Monoclinic Sn7Si5 from first principles

Sn7Si5 was modelled from Ge7Si5 (C2; itself made from Ge by substitution) by replacing Ge by Sn.

How was it computed?
We optimised the atoms and lattice with plane-wave PBEsol, keeping the symmetry. We then ran the hybrid HSEsol on the result. For comparison we relaxed it with the machine-learned potential PET-MAD-S 1.6.

Computing times, on virtual CPUs of a shared Intel Xeon (Granite Rapids) server
Method | k-points | One run
PBEsol | 5×5×4 | 2.8 min on 2 CPUs
r2SCAN | 5×5×4 | 2.7 min on 1 CPU
HSEsol | 3×3×2 | 2.7 min on 4 CPUs
PET-MAD-S 1.6 | n/a | under 1 s on 1 CPU
One run is the wall time to compute the 12-atom cell from scratch, at fixed geometry with those k-points, plus any analysis of its bands, orbitals and charges, which differs between methods.

Where are the atoms?
The crystal is monoclinic (C2). Its primitive cell in POSCAR format:
Sn7Si5
1.0
6.793 -3.0418 0.0188
6.793 3.0418 0.0188
-2.6946 0 8.1219
Si Sn
5 7
Direct
0.5725 0.7553 0.5769
0.9017 0.0975 0.7564
0.7049 0.2951 0
0.9025 0.0983 0.2436
0.2447 0.4275 0.4231
0.3263 0.9835 0.8202
0.5991 0.7168 0.0831
0.3122 0.0205 0.3392
0.6569 0.3431 0.5
0.9795 0.6878 0.6608
0.2832 0.4009 0.9169
0.0165 0.6737 0.1798

What is known of its stability?
At 0 K, PBEsol finds no imaginary vibration at the zone centre. In PBEsol it is unstable against its elements.

What does the calculation predict?
Method | Band gap (eV) | Formation energy (eV/atom) | Volume per atom (Å³) | Bulk modulus (GPa)
PBEsol | 0.15 | 0.120 | 28.00 | 57
HSEsol | 0.66 | n/a | n/a | n/a
PET-MAD-S 1.6 | n/a | 0.138 | 28.37 | 54

The tight-binding model GFN1-xTB has no result, as it failed a test of convergence.